Crystal record: Bi4Ga4Se8TeS3 (Pm)

Bi4Ga4Se8TeS3 was derived from BiSbSe2Te (R-3m; itself made from Sb2Se2Te by substitution) by replacing Sb by As, then replacing 75% of the Te by S in an ordered pattern, then replacing As by Ga.

rev-vdW-DF2: plane-wave DFT (VASP), gave the structure
HSE06+D3(BJ): hybrid DFT (VASP), at the rev-vdW-DF2 geometry

Computing times, on virtual CPUs of a shared Intel Xeon server
Method | k-points | One run
rev-vdW-DF2 (VASP) | 5×3×1 | 5.6 min on 4 CPUs
r2SCAN+D3(BJ) (VASP) | 5×3×1 | 7.2 min on 2 CPUs
HSE06+D3(BJ) (VASP) | 3×2×1 | 7.2 min on 12 CPUs
One run is the wall time to compute the 20-atom cell from scratch, at fixed geometry with those k-points, plus any analysis of its bands, orbitals and charges, which differs between methods.

An atom moved by 1.4 Å as the cell relaxed, so its bonds may not be those that it was built with. The cell's proportions changed by 28% as it relaxed. Spin-orbit coupling is left out of the properties listed below, though the crystal holds Bi and Te. The formation energy's elemental references include the S8 molecule.

The crystal is monoclinic (Pm). Its primitive cell in POSCAR format:
Bi4Ga4Se8TeS3
1.0
-2.0225 -3.5032 0
-5.9826 3.4541 -0.813
0.0443 -0.0256 -19.4722
Se Ga S Te Bi
8 4 3 1 4
Direct
0.5 0.2035 0.9445
0 0.6848 0.9277
0.5 0.8045 0.074
0 0.3066 0.0745
0 0.1906 0.4196
0.5 0.6906 0.4192
0 0.7933 0.5682
0.5 0.3083 0.5741
0.5 0.0412 0.3658
0 0.5418 0.3658
0.5 0.9491 0.6179
0 0.4494 0.6317
0 0.5801 0.251
0.5 0.0794 0.2511
0 0.4183 0.747
0.5 0.9482 0.7488
0 0.0633 0.8632
0.5 0.5587 0.8365
0 0.9438 0.1594
0.5 0.4445 0.1599

Method | Band gap (eV) | Formation energy (eV/atom) | Volume per atom (Å³)
rev-vdW-DF2 | 0.00 | −0.426 | 27.22
HSE06+D3(BJ) | 0.17 | n/a | n/a

It has no band gap in rev-vdW-DF2.

At 0 K, the machine-learned potential PET-MAD-S 1.6+D3(BJ) finds no imaginary vibration in a supercell of 80 atoms.